Relaxed structures: RhNiMg2

In RhNiMg2, a fraction x of the Mg atoms was replaced by In. Every composition used one cell of 8 atoms with 4 of these sites, and the atoms and the lattice relaxed.

RhNiMg2 (P4/mmm), relaxed in optB86b-vdW (VASP):
{"group": "P4/mmm", "cell": {"a": 4.282, "c": 3.128}, "sites": [["Mg", "2e", 0, 0.5, 0.5], ["Ni", "1a", 0, 0, 0], ["Rh", "1c", 0.5, 0.5, 0]]}

RhNiMg2 (P4/mmm), relaxed in OFR2 (VASP):
{"group": "P4/mmm", "cell": {"a": 4.25, "c": 3.105}, "sites": [["Mg", "2e", 0, 0.5, 0.5], ["Ni", "1a", 0, 0, 0], ["Rh", "1c", 0.5, 0.5, 0]]}

RhNiMg2 (P4/mmm), relaxed in r2SCAN+rVV10 (our DFT code):
{"group": "P4/mmm", "cell": {"a": 4.259, "c": 3.104}, "sites": [["Mg", "2e", 0, 0.5, 0.5], ["Ni", "1a", 0, 0, 0], ["Rh", "1c", 0.5, 0.5, 0]]}

Rh2Ni2Mg3In (Fmmm), relaxed in PBEsol (our DFT code):
{"group": "Fmmm", "cell": {"a": 6.246, "b": 8.553, "c": 8.672}, "sites": [["In", "4a", 0, 0, 0], ["Mg", "4b", 0, 0, 0.5], ["Mg", "8c", 0, 0.25, 0.25], ["Ni", "8e", 0.25, 0.25, 0], ["Rh", "8d", 0.25, 0, 0.25]]}

Rh2Ni2Mg3In (Fmmm), relaxed in HSE06 (our DFT code):
{"group": "Fmmm", "cell": {"a": 6.25, "b": 8.587, "c": 8.7}, "sites": [["In", "4a", 0, 0, 0], ["Mg", "4b", 0, 0, 0.5], ["Mg", "8c", 0, 0.25, 0.25], ["Ni", "8e", 0.25, 0.25, 0], ["Rh", "8d", 0.25, 0, 0.25]]}

RhNiMgIn (Pmmm), relaxed in r2SCAN (our DFT code):
{"group": "Pmmm", "cell": {"a": 3.323, "b": 4.2, "c": 4.303}, "sites": [["In", "1f", 0.5, 0.5, 0], ["Mg", "1d", 0.5, 0, 0.5], ["Ni", "1a", 0, 0, 0], ["Rh", "1g", 0, 0.5, 0.5]]}

RhNiMgIn (Pmmm), relaxed in PBEsol (our DFT code):
{"group": "Pmmm", "cell": {"a": 3.338, "b": 4.171, "c": 4.264}, "sites": [["In", "1f", 0.5, 0.5, 0], ["Mg", "1d", 0.5, 0, 0.5], ["Ni", "1a", 0, 0, 0], ["Rh", "1g", 0, 0.5, 0.5]]}

RhNiMgIn (Pmmm), relaxed in optB86b-vdW (VASP):
{"group": "Pmmm", "cell": {"a": 3.362, "b": 4.195, "c": 4.294}, "sites": [["In", "1f", 0.5, 0.5, 0], ["Mg", "1d", 0.5, 0, 0.5], ["Ni", "1a", 0, 0, 0], ["Rh", "1g", 0, 0.5, 0.5]]}

RhNiMgIn (Pmmm), relaxed in OFR2 (VASP):
{"group": "Pmmm", "cell": {"a": 3.333, "b": 4.167, "c": 4.266}, "sites": [["In", "1f", 0.5, 0.5, 0], ["Mg", "1d", 0.5, 0, 0.5], ["Ni", "1a", 0, 0, 0], ["Rh", "1g", 0, 0.5, 0.5]]}

RhNiMgIn (Pmmm), relaxed in r2SCAN+rVV10 (our DFT code):
{"group": "Pmmm", "cell": {"a": 3.312, "b": 4.183, "c": 4.288}, "sites": [["In", "1f", 0.5, 0.5, 0], ["Mg", "1d", 0.5, 0, 0.5], ["Ni", "1a", 0, 0, 0], ["Rh", "1g", 0, 0.5, 0.5]]}

RhNiMgIn (Pmmm), relaxed in HSE06 (our DFT code):
{"group": "Pmmm", "cell": {"a": 3.295, "b": 4.222, "c": 4.31}, "sites": [["In", "1f", 0.5, 0.5, 0], ["Mg", "1d", 0.5, 0, 0.5], ["Ni", "1a", 0, 0, 0], ["Rh", "1g", 0, 0.5, 0.5]]}

Rh2Ni2MgIn3 (Fmmm), relaxed in PBEsol (our DFT code):
{"group": "Fmmm", "cell": {"a": 6.163, "b": 8.876, "c": 8.956}, "sites": [["In", "4b", 0, 0, 0.5], ["In", "8c", 0, 0.25, 0.25], ["Mg", "4a", 0, 0, 0], ["Ni", "8d", 0.25, 0, 0.25], ["Rh", "8e", 0.25, 0.25, 0]]}

Rh2Ni2MgIn3 (Fmmm), relaxed in HSE06 (our DFT code):
{"group": "Fmmm", "cell": {"a": 6.163, "b": 8.923, "c": 9.002}, "sites": [["In", "4b", 0, 0, 0.5], ["In", "8c", 0, 0.25, 0.25], ["Mg", "4a", 0, 0, 0], ["Ni", "8d", 0.25, 0, 0.25], ["Rh", "8e", 0.25, 0.25, 0]]}

RhNiIn2 (P4/mmm), relaxed in r2SCAN (our DFT code):
{"group": "P4/mmm", "cell": {"a": 4.539, "c": 3.092}, "sites": [["In", "2e", 0, 0.5, 0.5], ["Ni", "1a", 0, 0, 0], ["Rh", "1c", 0.5, 0.5, 0]]}

RhNiIn2 (P4/mmm), relaxed in PBEsol (our DFT code):
{"group": "P4/mmm", "cell": {"a": 4.52, "c": 3.074}, "sites": [["In", "2e", 0, 0.5, 0.5], ["Ni", "1a", 0, 0, 0], ["Rh", "1c", 0.5, 0.5, 0]]}

RhNiIn2 (P4/mmm), relaxed in r2SCAN+rVV10 (our DFT code):
{"group": "P4/mmm", "cell": {"a": 4.52, "c": 3.079}, "sites": [["In", "2e", 0, 0.5, 0.5], ["Ni", "1a", 0, 0, 0], ["Rh", "1c", 0.5, 0.5, 0]]}

RhNiIn2 (P4/mmm), relaxed in HSE06 (our DFT code):
{"group": "P4/mmm", "cell": {"a": 4.561, "c": 3.055}, "sites": [["In", "2e", 0, 0.5, 0.5], ["Ni", "1a", 0, 0, 0], ["Rh", "1c", 0.5, 0.5, 0]]}
